Relaxed structures: Ag2O

Films of Ag2O with (111) faces were cut to different thicknesses. Each has the bulk's composition, and bare surfaces. The in-plane lattice was held at the bulk's, and all atoms relaxed.

The (111) surface of Ag2O (Pn-3m), 5.6 Å film, relaxed in PBE (VASP):
12
Lattice="6.8028 0 0 -3.4014 5.8914 0 0 0 17.1657" pbc="T T F"
O 0 3.928 6.439
Ag 0 2.017 7.181
Ag 3.401 1.964 7.235
Ag -1.654 4.883 7.181
Ag 1.654 4.883 7.181
O 0 0 7.735
O 3.401 1.964 9.43
Ag 0 0 9.931
Ag -1.654 2.972 9.984
Ag 1.654 2.972 9.984
Ag 0 5.838 9.984
O 0 3.928 10.727

The (111) surface of Ag2O (Pn-3m), 8.3 Å film, relaxed in PBE (VASP):
18
Lattice="6.8028 0 0 -3.4014 5.8914 0 0 0 19.9429" pbc="T T F"
O 0 3.928 6.539
Ag 3.401 1.964 7.091
Ag 0 2.025 7.312
Ag -1.647 4.879 7.312
Ag 1.647 4.879 7.312
O 0 0 7.86
O 3.401 1.964 9.25
Ag 0 0 9.971
Ag 3.401 0 9.971
Ag -1.701 2.946 9.971
Ag 1.701 2.946 9.971
O 0 3.928 10.693
O 0 0 12.083
Ag 1.754 1.013 12.631
Ag 5.049 1.013 12.631
Ag 3.401 3.866 12.631
Ag 0 3.928 12.852
O 3.401 1.964 13.404

The (111) surface of Ag2O (Pn-3m), 11.1 Å film, relaxed in PBE (VASP):
24
Lattice="6.8028 0 0 -3.4014 5.8914 0 0 0 22.72" pbc="T T F"
O 0 3.928 6.509
Ag 3.401 1.964 7.142
Ag 0 2.028 7.273
Ag -1.645 4.878 7.273
Ag 1.645 4.878 7.273
O 0 0 7.79
O 3.401 1.964 9.307
Ag 0 0 9.892
Ag 3.401 0.009 10.047
Ag 1.709 2.941 10.047
Ag 5.094 2.941 10.047
O 0 3.928 10.742
O 0 0 11.978
Ag 1.709 0.986 12.673
Ag 5.094 0.986 12.673
Ag 3.401 3.918 12.673
Ag 0 3.928 12.828
O 3.401 1.964 13.413
O 0 3.928 14.93
Ag 0 1.9 15.447
Ag -1.756 4.941 15.447
Ag 1.756 4.941 15.447
Ag 3.401 1.964 15.578
O 0 0 16.211
